Relaxed structures: Y2IrGa3

Films of Y2IrGa3 with (10-10) faces were cut to different thicknesses. Each has the bulk's composition, and bare surfaces. Indices refer to the conventional cell of the ordered crystal (P63/mmc). The in-plane lattice was held at the bulk's, and all atoms relaxed.

The (10-10) surface of Y2IrGa3 (P63/mmc), 4.7 Å film, relaxed in r2SCAN:
12
Lattice="5.4754 0 0 0 8.5843 0 0 0 16.1384" pbc="T T F"
Ga 2.738 2.146 6.264
Y 0 0.359 6.442
Y 0 3.933 6.442
Ga 1.396 6.438 7.516
Ga 4.079 6.438 7.516
Ir 2.738 0 8.069
Ir 2.738 4.292 8.069
Ga 1.396 2.146 8.622
Ga 4.079 2.146 8.622
Y 0 4.651 9.696
Y 0 8.226 9.696
Ga 2.738 6.438 9.874

The (10-10) surface of Y2IrGa3 (P63/mmc), 4.7 Å film, relaxed in PBEsol:
12
Lattice="5.4356 0 0 0 8.5205 0 0 0 16.1384" pbc="T T F"
Ga 2.718 2.13 6.295
Y 0 0.372 6.468
Y 0 3.888 6.468
Ga 1.373 6.39 7.488
Ga 4.062 6.39 7.488
Ir 2.718 0 8.069
Ir 2.718 4.26 8.069
Ga 1.373 2.13 8.65
Ga 4.062 2.13 8.65
Y 0 4.632 9.67
Y 0 8.148 9.67
Ga 2.718 6.39 9.844

The (10-10) surface of Y2IrGa3 (P63/mmc), 9.4 Å film, relaxed in r2SCAN:
24
Lattice="5.4754 0 0 0 8.5843 0 0 0 20.8459" pbc="T T F"
Ga 2.738 2.146 6.346
Y 0 0.421 6.47
Y 0 3.871 6.47
Ga 1.376 6.438 7.327
Ga 4.1 6.438 7.327
Ir 2.738 4.324 8.146
Ir 2.738 8.552 8.146
Ga 1.375 2.146 8.708
Ga 4.1 2.146 8.708
Y 0 4.739 9.699
Ga 2.738 6.438 9.674
Y 0 8.137 9.699
Y 2.738 0.447 11.147
Y 2.738 3.845 11.147
Ga 0 2.146 11.172
Ga 1.362 6.438 12.138
Ga 4.113 6.438 12.138
Ir 0 0.032 12.7
Ir 0 4.26 12.7
Ga 1.362 2.146 13.519
Ga 4.114 2.146 13.519
Y 2.738 4.713 14.376
Y 2.738 8.163 14.376
Ga 0 6.438 14.5

The (10-10) surface of Y2IrGa3 (P63/mmc), 9.4 Å film, relaxed in PBEsol:
24
Lattice="5.4356 0 0 0 8.5205 0 0 0 20.8459" pbc="T T F"
Ga 2.718 2.13 6.386
Y 0 0.427 6.519
Y 0 3.833 6.519
Ga 1.356 6.39 7.333
Ga 4.079 6.39 7.333
Ir 2.718 4.291 8.146
Ir 2.718 8.489 8.146
Ga 1.359 2.13 8.743
Ga 4.076 2.13 8.743
Y 0 4.704 9.709
Ga 2.718 6.39 9.681
Y 0 8.077 9.709
Y 2.718 0.443 11.137
Y 2.718 3.817 11.137
Ga 0 2.13 11.165
Ga 1.358 6.39 12.103
Ga 4.077 6.39 12.103
Ir 0 0.031 12.7
Ir 0 4.229 12.7
Ga 1.361 2.13 13.513
Ga 4.074 2.13 13.513
Y 2.718 4.687 14.327
Y 2.718 8.093 14.327
Ga 0 6.39 14.459

The (10-10) surface of Y2IrGa3 (P63/mmc), 14.1 Å film, relaxed in r2SCAN:
36
Lattice="5.4754 0 0 0 8.5843 0 0 0 25.5535" pbc="T T F"
Ga 2.738 2.146 6.32
Y 0 0.417 6.426
Y 0 3.875 6.426
Ga 1.368 6.438 7.299
Ga 4.108 6.438 7.299
Ir 2.738 4.318 8.135
Ir 2.738 8.558 8.135
Ga 1.38 2.146 8.693
Ga 4.095 2.146 8.693
Y 0 4.719 9.639
Ga 2.738 6.438 9.64
Y 0 8.157 9.639
Y 2.738 0.446 11.173
Ga 0 2.146 11.196
Y 2.738 3.847 11.173
Ga 1.356 6.438 12.01
Ga 4.12 6.438 12.01
Ir 0 0 12.777
Ir 0 4.292 12.777
Ga 1.356 2.146 13.543
Ga 4.12 2.146 13.543
Y 2.738 4.738 14.381
Ga 0 6.438 14.358
Y 2.738 8.139 14.381
Y 0 0.427 15.914
Ga 2.738 2.146 15.913
Y 0 3.865 15.914
Ga 1.38 6.438 16.86
Ga 4.095 6.438 16.86
Ir 2.738 0.026 17.418
Ir 2.738 4.266 17.418
Ga 1.368 2.146 18.254
Ga 4.108 2.146 18.254
Y 0 4.709 19.128
Y 0 8.167 19.128
Ga 2.738 6.438 19.234

The (10-10) surface of Y2IrGa3 (P63/mmc), 14.1 Å film, relaxed in PBEsol:
36
Lattice="5.4356 0 0 0 8.5205 0 0 0 25.5535" pbc="T T F"
Ga 2.718 2.13 6.379
Y 0 0.426 6.495
Y 0 3.834 6.495
Ga 1.35 6.39 7.323
Ga 4.085 6.39 7.323
Ir 2.718 4.286 8.152
Ir 2.718 8.495 8.152
Ga 1.365 2.13 8.748
Ga 4.071 2.13 8.748
Y 0 4.686 9.665
Ga 2.718 6.39 9.662
Y 0 8.095 9.665
Y 2.718 0.436 11.184
Ga 0 2.13 11.199
Y 2.718 3.824 11.184
Ga 1.351 6.39 12.013
Ga 4.084 6.39 12.013
Ir 0 0 12.777
Ir 0 4.26 12.777
Ga 1.351 2.13 13.54
Ga 4.084 2.13 13.54
Y 2.718 4.697 14.369
Ga 0 6.39 14.355
Y 2.718 8.084 14.369
Y 0 0.426 15.888
Ga 2.718 2.13 15.891
Y 0 3.834 15.888
Ga 1.365 6.39 16.806
Ga 4.071 6.39 16.806
Ir 2.718 0.025 17.401
Ir 2.718 4.235 17.401
Ga 1.35 2.13 18.231
Ga 4.085 2.13 18.231
Y 0 4.686 19.059
Y 0 8.094 19.059
Ga 2.718 6.39 19.175
